Tetragonal CaRu2GeP from first principles

This crystal was derived from SrRu2GeP (I4mm) by replacing Sr by Ca.

Method
Our DFT code relaxed the cell in r2SCAN, with our DFT code's soft PAW datasets, plane waves to 500 eV, Gaussian smearing of 0.1 eV. A copy was also relaxed with the hybrid HSE06 (our DFT code).

Computing times, on virtual CPUs of a shared AMD EPYC server
Method | k-points | One run
r2SCAN (our DFT code) | 10×10×10 | 63 s on 1 CPU
SCAN (VASP) | 10×10×10 | not given
MS-PBEl (VASP) | 10×10×10 | not given
HSE06 (our DFT code) | 8×8×8 | 57 s on 4 CPUs
HISS+SOC (our DFT code) | 8×8×8 | 3.8 min on 16 CPUs
PBEsol+DMFT (w2dynamics) | 10×10×10 | not given
One run is the wall time to compute the 5-atom cell from scratch, at fixed geometry with those k-points, plus any analysis of its bands, orbitals and charges, which differs between methods. DMFT's k-points and times are for primitive cells, which can have fewer atoms, and one run covers its bands and all the iterations of its loop.

The formation energy's elemental references include orthorhombic P. The plasma energy is the unscreened one, from the bands' slopes on the Fermi surface, which was sampled on a fine grid of its own, and not on the k-mesh. It is not the plasmon's energy, which is shifted by transitions between bands. Among metals that have been measured, Drude fits to optical data mostly come within 10% of such values for simple and noble metals. They are up to about 40% lower for transition metals and their compounds, and lower still for strongly correlated ones. The mean over directions is a root mean square. The resistivity is only the part that phonons cause in a perfect, ordered crystal, by the Boltzmann equation with harmonic phonons and no thermal expansion. In tests, half of 74 compounds measured 1.1 to 2 times r2SCAN's value, or 1.2 to 2.1 times PBEsol's, in part from their defects. A quarter measured more, carbides often several times as much, and a few about a third less than was computed. The mean over directions is the inverse of the mean conductivity, and is near a polycrystal's value. HSE06 tends to make a metal's bands too wide and its moments too large, so a GGA is often nearer to measurement.

Structure
Tetragonal, I4mm (No. 107), with a = 4.139 Å, c = 9.887 Å
P 2a (0, 0, 0.362)
Ge 2a (0, 0, 0.629)
Ca 2a (0, 0, 0.002)
Ru 4b (0, 1/2, 0.259)

Stability
At 0 K, r2SCAN finds no imaginary vibration in a supercell of 135 atoms.

Properties
Property | Method and value
Formation energy (eV/atom) | r2SCAN gives −0.828, HSE06 gives −0.881
Volume per atom (Å³) | r2SCAN gives 16.94, HSE06 gives 16.80
Resistivity from phonons at 300 K (mean over directions), in μΩ cm | r2SCAN gives 26.7
Drude plasma energy (mean over directions), in eV | r2SCAN gives 3.95

It has no band gap in r2SCAN. It has none in HSE06 or HISS+SOC either. Dynamical mean-field theory (PBEsol+DMFT in w2dynamics; U = 4.7 eV and J = 0.62 eV on Ru d; a static U of 2 eV on P p) describes the paramagnet at 600 K. Such results depend on U and J, and some true Mott insulators stay metals. The paramagnet is a Fermi liquid. It has a mass enhancement of 1.1 and no large unscreened d moment.